Crystal record: Hf4AgZnGa6 (C2/m)

Hf4AgZnGa6 was derived from Hf4AgZnAl6 (C2/m; itself made from Hf2AgAl3 by substitution) by replacing Al by Ga.

Structure relaxed by PBEsol in the program GPAW. Relaxed separately: the machine-learned potential PET-OMAD-S.

Computing times, on virtual CPUs of a shared server
Method | k-points | One run
PBEsol (GPAW) | 7×7×4 | 2.9 min on 6 CPUs
PET-OMAD-S | n/a | under 1 s on 1 CPU
One run is the wall time to compute the 12-atom cell from scratch, at fixed geometry with those k-points, plus any analysis of its bands, orbitals and charges, which differs between methods.

The density of states is a broadened average over interpolated bands, and can be 20% or more from the value at the Fermi level itself.

data_Hf4AgZnGa6
_symmetry_space_group_name_H-M 'C2/m'
_symmetry_Int_Tables_number 12
_cell_length_a 8.925
_cell_length_b 5.239
_cell_length_c 9.075
_cell_angle_alpha 90
_cell_angle_beta 109.79
_cell_angle_gamma 90
loop_
_atom_site_label
_atom_site_fract_x
_atom_site_fract_y
_atom_site_fract_z
Ga1 0.25 0.25 0
Ga2 0.2468 0 0.2491
Ga3 0.25 0.25 0.5
Zn1 0 0 0
Ag1 0 0.5 0.5
Hf1 0.0643 0 0.6916
Hf2 0.5626 0 0.1847

At 0 K, PET-OMAD-S finds no imaginary vibration in a supercell of 48 atoms.

Property | PBEsol | PET-OMAD-S
Formation energy (eV/atom) | −0.393 | −0.390
Volume per atom (Å³) | 16.64 | 16.52
Bulk modulus (GPa) | n/a | 120
Density of states within 0.4 eV of E_F (states/eV per atom) | 0.49 | n/a

It has no band gap in PBEsol, and the states at the Fermi level are mainly Hf d.